Computed properties of Mn2Fe4Pt3Ni3 (P4mm)

The starting structure is that of NiFe (P4/mmm), with 1/3 of the Fe replaced by Mn and 1/2 of the Ni replaced by Pt in one ordered arrangement.

How was it computed?
PBEsol: plane-wave DFT (our DFT code), gave the structure
MACE-MPA-0: machine-learned potential, relaxed for itself

Computing times, on virtual CPUs of a shared AMD EPYC server
Method | k-points | One run
PBEsol (our DFT code) | 12×12×2 | 92 s on 8 CPUs
rMS-RPBEl (VASP) | 12×12×2 | not given
r2SCAN (our DFT code) | 12×12×2 | 48 s on 8 CPUs
MACE-MPA-0 | n/a | under 1 s on 1 CPU
One run is the wall time to compute the 12-atom cell from scratch, at fixed geometry with those k-points, plus any analysis of its bands, orbitals and charges, which differs between methods.

The formation energy's elemental references include antiferromagnetic fcc Mn. The density of states is a broadened average over interpolated bands, and can be 20% or more from the value at the Fermi level itself. Bulk Mn2Fe4Pt3Ni3 was computed with parallel spins. At its relaxed geometry under PBEsol, the lower of two antiparallel starts ends within 15 meV per magnetic atom, so the true order is left open.

What does the calculation predict?
Formation energy (eV/atom): PBEsol gives −0.070, MACE-MPA-0 gives −0.135
Bulk modulus (GPa): PBEsol gives 205, MACE-MPA-0 gives 181
Density of states within 0.4 eV of E_F (states/eV per atom): PBEsol gives 0.95
Shear modulus (GPa): PBEsol gives 97, MACE-MPA-0 gives 84

r2SCAN in our DFT code disagrees on the density of states within 0.4 eV of E_F, giving 0.66 states/eV per atom. rMS-RPBEl in the program VASP disagrees on the density of states within 0.4 eV of E_F, giving 0.68 states/eV per atom. PBEsol in the program Quantum ESPRESSO has no result, as it failed a test of convergence.

What is known of its stability?
At 0 K, r2SCAN in our DFT code finds no imaginary vibration at the zone centre.

Where are the atoms?
data_Mn2Fe4Pt3Ni3
_symmetry_space_group_name_H-M 'P4mm'
_symmetry_Int_Tables_number 99
_cell_length_a 2.655
_cell_length_b 2.655
_cell_length_c 21.158
_cell_angle_alpha 90
_cell_angle_beta 90
_cell_angle_gamma 90
loop_
_atom_site_label
_atom_site_fract_x
_atom_site_fract_y
_atom_site_fract_z
Mn1 0 0 0.9898
Mn2 0 0 0.6808
Fe1 0 0 0.1694
Fe2 0 0 0.3237
Fe3 0 0 0.5012
Fe4 0 0 0.8353
Ni1 0.5 0.5 0.2461
Ni2 0.5 0.5 0.7597
Ni3 0.5 0.5 0.9109
Pt1 0.5 0.5 0.0808
Pt2 0.5 0.5 0.4125
Pt3 0.5 0.5 0.5898